Relaxed structures: Sc2Ge2O7

In Sc2Ge2O7, one Ge atom in 8 was replaced by Co, Ni or Cu. All runs used one cell of 44 atoms, in which the atoms and the lattice relaxed.

Co substituting for Ge in Sc2Ge2O7 (C2/m), 1 in 8, spin-polarized, relaxed in HSE06:
44
Lattice="4.3137 4.3738 -4.833 4.3137 -4.3738 -4.833 -4.3913 0 -9.6242" pbc="T T T"
O 3.65 0 -16.85
Ge 1.918 0 -16.373
O 1.858 -1.478 -15.439
O 1.858 1.478 -15.439
Sc -0.069 -1.678 -14.444
Sc -0.069 1.678 -14.444
O 1.244 -2.907 -13.477
O 4.511 -1.464 -13.501
O 4.511 1.464 -13.501
O 1.244 2.907 -13.477
O 0.162 0 -13.136
O 6.651 0 -13.138
Ge 4.326 0 -12.553
O 2.641 0 -12.167
Ge 1.024 0 -11.595
Ge 7.531 0 -11.614
O 5.063 0 -10.955
O -1.464 0 -10.929
O 0.797 -1.44 -10.627
O 0.797 1.44 -10.627
Sc 2.107 -2.72 -9.653
Sc 5.373 -1.661 -9.67
Sc 5.373 1.661 -9.67
Sc 2.107 2.72 -9.653
Sc -1.131 -1.644 -9.623
Sc -1.131 1.644 -9.623
O 3.421 -1.443 -8.668
O 3.421 1.443 -8.668
O 5.682 0 -8.393
O -0.758 0 -8.338
Co -3.34 0 -7.658
Ge 3.219 0 -7.705
O 1.664 0 -6.968
Ge -0.056 0 -6.733
O 4.184 0 -6.208
O -2.46 0 -6.084
O 3.007 -2.929 -5.815
O -0.288 -1.464 -5.796
O -0.288 1.464 -5.796
O 3.007 2.929 -5.815
O 2.401 -1.46 -3.863
O 2.401 1.46 -3.863
Ge 2.201 0 -2.908
O 0.509 0 -2.558

Co substituting for Ge in Sc2Ge2O7 (C2/m), 1 in 8, spin-polarized, relaxed in PBEsol:
44
Lattice="4.2737 4.3767 -4.8379 4.2737 -4.3767 -4.8379 -4.3734 0 -9.6545" pbc="T T T"
O 3.599 0 -16.836
Ge 1.84 0 -16.394
O 1.815 -1.505 -15.47
O 1.815 1.505 -15.47
Sc -0.088 -1.697 -14.469
Sc -0.088 1.697 -14.469
O 1.219 -2.894 -13.492
O 4.471 -1.499 -13.535
O 4.471 1.499 -13.535
O 1.219 2.894 -13.492
O 0.054 0 -13.136
O 6.495 0 -13.124
Ge 4.335 0 -12.597
O 2.583 0 -12.396
Ge 1.034 0 -11.642
Ge 7.493 0 -11.649
O -1.529 0 -10.918
O 4.95 0 -10.933
O 0.792 -1.439 -10.661
O 0.792 1.439 -10.661
Sc 2.074 -2.705 -9.669
Sc 5.315 -1.659 -9.678
Sc 5.315 1.659 -9.678
Sc 2.074 2.705 -9.669
Sc -1.14 -1.641 -9.643
Sc -1.14 1.641 -9.643
O 3.37 -1.454 -8.664
O 3.37 1.454 -8.664
O -0.746 0 -8.37
O 5.627 0 -8.416
Co -3.305 0 -7.666
Ge 3.166 0 -7.697
O 1.649 0 -6.864
Ge -0.106 0 -6.726
O 4.175 0 -6.205
O -2.391 0 -6.095
O 2.995 -2.933 -5.828
O -0.308 -1.498 -5.807
O -0.308 1.498 -5.807
O 2.995 2.933 -5.828
O 2.391 -1.5 -3.867
O 2.391 1.5 -3.867
Ge 2.236 0 -2.931
O 0.482 0 -2.76

Co substituting for Ge in Sc2Ge2O7 (C2/m), 1 in 8, spin-polarized, relaxed in r2SCAN:
44
Lattice="4.32 4.3662 -4.8303 4.32 -4.3662 -4.8303 -4.4098 0 -9.6295" pbc="T T T"
O 3.638 0 -16.844
Ge 1.905 0 -16.379
O 1.847 -1.485 -15.449
O 1.847 1.485 -15.449
Sc -0.08 -1.682 -14.442
Sc -0.08 1.682 -14.442
O 1.246 -2.889 -13.467
O 4.519 -1.474 -13.492
O 4.519 1.474 -13.492
O 1.246 2.889 -13.467
O 0.131 0 -13.13
O 6.635 0 -13.123
Ge 4.338 0 -12.552
O 2.629 0 -12.244
Ge 1.035 0 -11.611
Ge 7.558 0 -11.622
O -1.508 0 -10.915
O 5.033 0 -10.935
O 0.795 -1.436 -10.638
O 0.795 1.436 -10.638
Sc 5.377 -1.662 -9.665
Sc 5.377 1.662 -9.665
Sc 2.103 -2.707 -9.648
Sc -1.142 -1.646 -9.624
Sc -1.142 1.646 -9.624
Sc 2.103 2.707 -9.648
O 3.42 -1.445 -8.651
O 3.42 1.445 -8.651
O 5.691 0 -8.397
O -0.755 0 -8.342
Co -3.348 0 -7.651
Ge 3.216 0 -7.688
O 1.67 0 -6.924
Ge -0.06 0 -6.734
O 4.195 0 -6.2
O -2.474 0 -6.073
O 3.014 -2.925 -5.821
O -0.303 -1.469 -5.803
O -0.303 1.469 -5.803
O 3.014 2.925 -5.821
O 2.411 -1.469 -3.854
O 2.411 1.469 -3.854
Ge 2.215 0 -2.906
O 0.501 0 -2.631

Co substituting for Ge in Sc2Ge2O7 (C2/m), 1 in 8, spin-polarized, relaxed in r2SCAN+rVV10:
44
Lattice="4.304 4.3496 -4.8137 4.304 -4.3496 -4.8137 -4.4123 0 -9.6132" pbc="T T T"
O 3.605 0 -16.799
Ge 1.871 0 -16.34
O 1.82 -1.488 -15.417
O 1.82 1.488 -15.417
Sc -0.096 -1.683 -14.406
Sc -0.096 1.683 -14.406
O 1.233 -2.871 -13.422
O 4.499 -1.481 -13.448
O 4.499 1.481 -13.448
O 1.233 2.871 -13.422
O 0.097 0 -13.096
O 6.584 0 -13.079
Ge 4.326 0 -12.518
O 2.604 0 -12.265
Ge 1.026 0 -11.594
Ge 7.534 0 -11.596
O -1.538 0 -10.881
O 4.99 0 -10.892
O 0.781 -1.433 -10.622
O 0.781 1.433 -10.622
Sc 2.085 -2.69 -9.623
Sc 5.351 -1.66 -9.634
Sc -1.152 -1.643 -9.603
Sc -1.152 1.643 -9.603
Sc 5.351 1.66 -9.634
Sc 2.085 2.69 -9.623
O 3.399 -1.444 -8.615
O 3.399 1.444 -8.615
O 5.666 0 -8.375
O -0.752 0 -8.329
Ge 3.197 0 -7.654
Co -3.349 0 -7.63
O 1.662 0 -6.867
Ge -0.073 0 -6.718
O 4.185 0 -6.174
O -2.474 0 -6.059
O 3.003 -2.912 -5.81
O -0.317 -1.473 -5.796
O -0.317 1.473 -5.796
O 3.003 2.912 -5.81
O 2.407 -1.476 -3.835
O 2.407 1.476 -3.835
Ge 2.216 0 -2.897
O 0.49 0 -2.678

Ni substituting for Ge in Sc2Ge2O7 (C2/m), 1 in 8, spin-polarized, relaxed in HSE06:
44
Lattice="4.2867 4.4078 -4.875 4.2867 -4.4078 -4.875 -4.3233 0 -9.6722" pbc="T T T"
O 3.692 0 -16.987
Ge 1.898 0 -16.469
O 1.902 -1.475 -15.549
O 1.902 1.475 -15.549
Sc -0.028 -1.692 -14.527
Sc -0.028 1.692 -14.527
O 1.274 -2.888 -13.609
O 4.485 -1.478 -13.581
O 4.485 1.478 -13.581
O 1.274 2.888 -13.609
O 0.161 0 -13.195
O 6.595 0 -13.2
Ge 4.321 0 -12.641
O 2.631 0 -12.268
Ge 7.508 0 -11.695
Ge 1.033 0 -11.647
O -1.414 0 -10.992
O 5.028 0 -11.024
O 0.824 -1.434 -10.661
O 0.824 1.434 -10.661
Sc 5.355 -1.665 -9.751
Sc 5.355 1.665 -9.751
Sc 2.097 -2.759 -9.704
Sc -1.115 -1.667 -9.68
Sc -1.115 1.667 -9.68
Sc 2.097 2.759 -9.704
O 3.437 -1.445 -8.733
O 3.437 1.445 -8.733
O 5.768 0 -8.488
O -0.883 0 -8.305
Ni -3.043 0 -7.779
Ge 3.188 0 -7.791
O 1.615 0 -7.115
Ge -0.079 0 -6.733
O 4.182 0 -6.306
O -2.467 0 -6.032
O 3.006 -2.955 -5.862
O 3.006 2.955 -5.862
O -0.264 -1.472 -5.809
O -0.264 1.472 -5.809
O 2.382 -1.463 -3.912
O 2.382 1.463 -3.912
Ge 2.218 0 -2.945
O 0.521 0 -2.594

Ni substituting for Ge in Sc2Ge2O7 (C2/m), 1 in 8, spin-polarized, relaxed in PBEsol:
44
Lattice="4.2745 4.3859 -4.8409 4.2745 -4.3859 -4.8409 -4.3536 0 -9.6424" pbc="T T T"
O 3.634 0 -16.75
Ge 1.85 0 -16.365
O 1.823 -1.51 -15.451
O 1.823 1.51 -15.451
Sc -0.076 -1.702 -14.458
Sc -0.076 1.702 -14.458
O 1.242 -2.906 -13.5
O 4.486 -1.499 -13.544
O 4.486 1.499 -13.544
O 1.242 2.906 -13.5
O 0.068 0 -13.128
O 6.496 0 -13.126
Ge 4.358 0 -12.604
O 2.603 0 -12.409
Ge 7.498 0 -11.652
Ge 1.061 0 -11.643
O -1.522 0 -10.909
O 4.958 0 -10.933
O 0.811 -1.438 -10.663
O 0.811 1.438 -10.663
Sc 2.087 -2.707 -9.674
Sc 5.323 -1.656 -9.677
Sc 5.323 1.656 -9.677
Sc 2.087 2.707 -9.674
Sc -1.121 -1.64 -9.636
Sc -1.121 1.64 -9.636
O 3.38 -1.445 -8.66
O 3.38 1.445 -8.66
O -0.72 0 -8.377
O 5.694 0 -8.42
Ni -3.299 0 -7.671
Ge 3.134 0 -7.688
O 1.626 0 -6.85
Ge -0.143 0 -6.708
O 4.175 0 -6.218
O -2.327 0 -6.1
O 2.997 -2.94 -5.832
O -0.295 -1.511 -5.797
O -0.295 1.511 -5.797
O 2.997 2.94 -5.832
O 2.39 -1.502 -3.868
O 2.39 1.502 -3.868
Ge 2.233 0 -2.936
O 0.478 0 -2.77

Ni substituting for Ge in Sc2Ge2O7 (C2/m), 1 in 8, spin-polarized, relaxed in r2SCAN:
44
Lattice="4.3178 4.3733 -4.8364 4.3178 -4.3733 -4.8364 -4.3944 0 -9.6305" pbc="T T T"
O 3.635 0 -16.87
Ge 1.899 0 -16.372
O 1.859 -1.485 -15.444
O 1.859 1.485 -15.444
Sc -0.071 -1.689 -14.444
Sc -0.071 1.689 -14.444
O 1.263 -2.897 -13.488
O 4.523 -1.478 -13.503
O 4.523 1.478 -13.503
O 1.263 2.897 -13.488
O 0.14 0 -13.134
O 6.623 0 -13.128
Ge 4.354 0 -12.565
O 2.642 0 -12.256
Ge 1.051 0 -11.619
Ge 7.556 0 -11.634
O -1.507 0 -10.917
O 5.035 0 -10.942
O 0.805 -1.434 -10.645
O 0.805 1.434 -10.645
Sc 2.103 -2.714 -9.661
Sc 5.377 -1.664 -9.676
Sc 5.377 1.664 -9.676
Sc 2.103 2.714 -9.661
Sc -1.13 -1.644 -9.625
Sc -1.13 1.644 -9.625
O 3.427 -1.441 -8.66
O 3.427 1.441 -8.66
O 5.727 0 -8.41
O -0.743 0 -8.343
Ni -3.325 0 -7.663
Ge 3.207 0 -7.697
O 1.673 0 -6.914
Ge -0.062 0 -6.731
O 4.209 0 -6.22
O -2.471 0 -6.059
O 3.016 -2.929 -5.829
O -0.297 -1.471 -5.802
O -0.297 1.471 -5.802
O 3.016 2.929 -5.829
O 2.408 -1.469 -3.86
O 2.408 1.469 -3.86
Ge 2.211 0 -2.911
O 0.495 0 -2.649

Ni substituting for Ge in Sc2Ge2O7 (C2/m), 1 in 8, spin-polarized, relaxed in r2SCAN+rVV10:
44
Lattice="4.3027 4.3557 -4.819 4.3027 -4.3557 -4.819 -4.3994 0 -9.6137" pbc="T T T"
O 3.61 0 -16.837
Ge 1.88 0 -16.336
O 1.833 -1.485 -15.412
O 1.833 1.485 -15.412
Sc -0.091 -1.687 -14.409
Sc -0.091 1.687 -14.409
O 4.504 -1.485 -13.455
O 4.504 1.485 -13.455
O 1.249 -2.876 -13.444
O 1.249 2.876 -13.444
O 0.099 0 -13.096
O 6.576 0 -13.081
Ge 4.338 0 -12.529
O 2.611 0 -12.287
Ge 1.041 0 -11.601
Ge 7.535 0 -11.605
O -1.537 0 -10.88
O 4.986 0 -10.895
O 0.792 -1.429 -10.626
O 0.792 1.429 -10.626
Sc 2.085 -2.696 -9.631
Sc 5.351 -1.662 -9.642
Sc -1.141 -1.642 -9.602
Sc -1.141 1.642 -9.602
Sc 5.351 1.662 -9.642
Sc 2.085 2.696 -9.631
O 3.409 -1.442 -8.621
O 3.409 1.442 -8.621
O 5.699 0 -8.384
O -0.753 0 -8.325
Ge 3.191 0 -7.66
Ni -3.316 0 -7.644
O 1.66 0 -6.872
Ge -0.076 0 -6.715
O 4.19 0 -6.186
O -2.474 0 -6.041
O 3.002 -2.916 -5.817
O -0.313 -1.474 -5.794
O -0.313 1.474 -5.794
O 3.002 2.916 -5.817
O 2.404 -1.476 -3.84
O 2.404 1.476 -3.84
Ge 2.216 0 -2.9
O 0.488 0 -2.689

Cu substituting for Ge in Sc2Ge2O7 (C2/m), 1 in 8, spin-polarized, relaxed in HSE06:
44
Lattice="4.2189 4.4063 -4.8465 4.2114 -4.4003 -4.8475 -4.3794 -0.0046 -9.7314" pbc="T T T"
O 3.832 -0.704 -16.776
Ge 2.204 -0.113 -16.607
O 1.917 1.344 -15.678
O 1.673 -1.459 -15.583
O 1.074 3.066 -14.026
O 4.358 1.495 -13.565
O 1.152 -2.696 -13.536
O 4.31 -1.419 -13.53
O -0.023 0.047 -13.255
O 6.568 0.041 -13.19
Ge 4.079 0.056 -12.59
Cu 1.258 4.044 -12.551
O 2.372 0.162 -12.4
Ge 0.807 0.031 -11.653
Ge 7.392 0.031 -11.65
O -1.305 0.053 -11.079
O 4.791 0.041 -10.986
O 0.757 -1.45 -10.709
O 0.791 1.43 -10.579
Sc -1.182 -1.721 -9.806
Sc -1.17 1.75 -9.759
Sc 2.025 -2.688 -9.658
Sc 5.221 -1.6 -9.7
Sc 5.222 1.648 -9.646
Sc 2.031 2.756 -9.603
O 3.336 -1.406 -8.67
O 3.351 1.475 -8.636
O 5.74 0.001 -8.407
O -1.208 -0.091 -8.276
Ge 2.957 0.026 -7.738
O 1.237 0.034 -7.605
Ge -0.277 0.014 -6.705
O 3.723 0.029 -6.167
O -2.321 0.037 -6.06
O 2.863 2.953 -5.924
O 2.871 -2.938 -5.843
O -0.259 -1.46 -5.764
O -0.259 1.513 -5.806
Sc 4.126 -1.608 -4.941
Sc 4.165 1.692 -4.942
O 2.284 -1.44 -3.869
O 2.302 1.511 -3.914
Ge 2.246 0.052 -2.94
O 0.64 0.097 -2.271

Cu substituting for Ge in Sc2Ge2O7 (C2/m), 1 in 8, spin-polarized, relaxed in PBEsol:
44
Lattice="4.2028 4.3916 -4.8257 4.1854 -4.4034 -4.8515 -4.3716 -0.0372 -9.7269" pbc="T T T"
O 3.823 -0.602 -16.706
Ge 2.139 -0.124 -16.567
O 1.663 -1.52 -15.58
O 1.832 1.332 -15.623
O 1.059 2.993 -13.955
O 1.096 -2.897 -13.58
O 4.356 1.511 -13.576
O 4.259 -1.492 -13.527
O -0.025 -0.014 -13.213
O 6.338 -0.006 -13.126
Ge 4.182 0.028 -12.6
O 2.442 0.241 -12.426
Ge 0.9 0.013 -11.671
Ge 7.326 0.002 -11.641
O -1.448 -0.001 -11.013
O 4.78 0.013 -10.924
O 0.763 -1.472 -10.734
O 0.741 1.403 -10.59
Sc -1.192 -1.735 -9.799
Sc 2.018 -2.672 -9.653
Sc 5.21 -1.629 -9.655
Sc -1.235 1.676 -9.703
Sc 5.201 1.631 -9.613
Sc 1.984 2.688 -9.603
O 3.327 -1.447 -8.646
O 3.311 1.456 -8.611
O 5.672 -0.008 -8.379
O -1.175 -0.095 -8.303
Cu -2.983 -0.197 -7.778
Ge 2.952 -0.01 -7.696
O 1.213 -0.034 -7.612
Ge -0.293 -0.001 -6.674
O -2.258 0.048 -6.076
O 3.719 -0.018 -6.118
O 2.88 2.917 -5.895
O 2.876 -2.951 -5.833
O -0.228 1.513 -5.777
O -0.279 -1.49 -5.734
Sc 4.163 1.648 -4.926
Sc 4.157 -1.69 -4.848
O 2.355 1.53 -3.872
O 2.318 -1.507 -3.826
Ge 2.242 0.028 -2.934
O 0.503 0.094 -2.666

Cu substituting for Ge in Sc2Ge2O7 (C2/m), 1 in 8, spin-polarized, relaxed in r2SCAN:
44
Lattice="4.2118 4.3803 -4.8177 4.2037 -4.4056 -4.8475 -4.4035 -0.0369 -9.7303" pbc="T T T"
O 3.811 -0.643 -16.762
Ge 2.144 -0.142 -16.588
O 1.66 -1.515 -15.583
O 1.854 1.306 -15.642
O 1.06 2.986 -13.976
O 1.076 -2.91 -13.583
O 4.251 -1.456 -13.489
O 4.361 1.451 -13.536
O -0.045 -0.019 -13.247
O 6.563 -0.015 -13.181
Ge 4.034 0.023 -12.553
O 2.337 0.251 -12.372
Ge 0.768 0.017 -11.637
Ge 7.376 -0.002 -11.631
O -1.318 -0.006 -11.064
O 4.762 0.001 -10.957
O 0.764 -1.485 -10.719
O 0.728 1.415 -10.555
Sc -1.185 -1.764 -9.796
Sc 5.216 -1.635 -9.675
Sc -1.243 1.693 -9.697
Sc 2.028 -2.7 -9.642
Sc 5.199 1.618 -9.629
Sc 1.989 2.705 -9.58
O 3.337 -1.447 -8.641
O 3.318 1.437 -8.606
O 5.712 -0.02 -8.389
O -1.188 -0.1 -8.303
Cu -3.001 -0.222 -7.791
Ge 2.947 -0.019 -7.702
O 1.219 -0.036 -7.596
Ge -0.301 -0.007 -6.696
O -2.304 0.045 -6.096
O 3.722 -0.019 -6.138
O 2.845 -2.942 -5.86
O 2.856 2.92 -5.906
O -0.296 -1.49 -5.768
O -0.245 1.497 -5.802
Sc 4.157 -1.691 -4.874
Sc 4.163 1.65 -4.938
O 2.311 1.495 -3.883
O 2.277 -1.479 -3.841
Ge 2.248 0.023 -2.923
O 0.648 0.094 -2.241

Cu substituting for Ge in Sc2Ge2O7 (C2/m), 1 in 8, spin-polarized, relaxed in r2SCAN+rVV10:
44
Lattice="4.1984 4.3616 -4.797 4.1894 -4.3885 -4.8291 -4.4111 -0.0399 -9.7101" pbc="T T T"
O 3.779 -0.665 -16.7
Ge 2.115 -0.152 -16.539
O 1.824 1.296 -15.596
O 1.627 -1.523 -15.535
O 1.032 2.988 -13.948
O 1.051 -2.896 -13.524
O 4.344 1.452 -13.486
O 4.224 -1.457 -13.437
O -0.067 -0.023 -13.215
O 6.539 -0.017 -13.141
Ge 4.009 0.024 -12.509
O 2.311 0.271 -12.36
Ge 0.75 0.015 -11.612
Ge 7.347 -0.001 -11.592
O -1.327 -0.009 -11.031
O 4.729 -0.002 -10.914
O 0.751 -1.488 -10.702
O 0.715 1.405 -10.523
Sc -1.196 -1.763 -9.77
Sc -1.256 1.681 -9.664
Sc 2.015 -2.686 -9.617
Sc 5.196 -1.634 -9.642
Sc 5.174 1.612 -9.591
Sc 1.972 2.688 -9.547
O 3.328 -1.453 -8.607
O 3.306 1.436 -8.567
O 5.694 -0.024 -8.359
O -1.2 -0.104 -8.287
Cu -3.008 -0.234 -7.766
Ge 2.933 -0.024 -7.673
O 1.205 -0.042 -7.596
Ge -0.308 -0.011 -6.688
O -2.314 0.042 -6.081
O 3.702 -0.024 -6.109
O 2.84 2.899 -5.897
O 2.82 -2.924 -5.846
O -0.307 -1.492 -5.763
O -0.25 1.491 -5.796
Sc 4.138 -1.692 -4.852
Sc 4.154 1.645 -4.922
O 2.307 1.496 -3.862
O 2.262 -1.478 -3.815
Ge 2.243 0.026 -2.905
O 0.648 0.115 -2.214
